Crystal record: Ag2ZnGeTe4 (I-42m)

This crystal was built from Ag2HgGeTe4 (I-42m) by replacing Hg by Zn.

Method
We optimised the atoms and lattice with plane-wave r2SCAN, keeping the symmetry. For comparison we relaxed it with PBEsol, the machine-learned potential PET-OMat-S and the hybrid HSE06.

Computing times, on virtual CPUs of a shared AMD EPYC server
Method | k-points | One run
r2SCAN | 8×8×8 | 2.7 min on 1 CPU
PBEsol | 8×8×8 | 93 s on 1 CPU
r2SCAN+SOC | 8×8×8 | 2.3 min on 4 CPUs
HSE06 | 8×8×8 | 78 s on 16 CPUs
HISS | 8×8×8 | 98 s on 16 CPUs
PET-OMat-S | n/a | under 1 s on 1 CPU
One run is the wall time to compute the 8-atom cell from scratch, at fixed geometry with those k-points, plus any analysis of its bands, orbitals and charges, which differs between methods.

The density of states is a broadened average over interpolated bands, and can be 20% or more from the value at the Fermi level itself.

Properties
Formation energy (eV/atom): r2SCAN gives −0.191, PBEsol gives −0.097, PET-OMat-S gives −0.175, HSE06 gives −0.255
Volume per atom (Å³): r2SCAN gives 30.62, PBEsol gives 29.73, PET-OMat-S gives 31.60, HSE06 gives 30.85
Bulk modulus (GPa): PBEsol gives 49, PET-OMat-S gives 39
Density of states at E_F (states/eV per atom): r2SCAN gives 0.06, PBEsol gives 0.13
Shear modulus (GPa): PBEsol gives 16, PET-OMat-S gives 15
Debye temperature from elasticity (K): PBEsol gives 174, PET-OMat-S gives 174
Highest phonon at Γ (cm⁻¹): r2SCAN gives 221, PBEsol gives 217, PET-OMat-S gives 204

It has no band gap in r2SCAN.

Stability
At 0 K, r2SCAN finds no imaginary vibration at the zone centre.

Structure
The crystal is tetragonal (I-42m). Its primitive cell in extended XYZ format, in Å:
8
Lattice="6.4786 -3.0745 -3.0745 6.4786 3.0745 3.0745 -6.4786 -3.0745 3.0745" pbc="T T T"
Ge 6.479 0 0
Ag 3.239 0 3.074
Ag 3.239 -3.074 0
Te 4.939 1.514 1.514
Te 1.539 -1.561 1.561
Te 4.939 -1.514 -1.514
Te 8.018 -1.514 1.514
Zn 0 0 0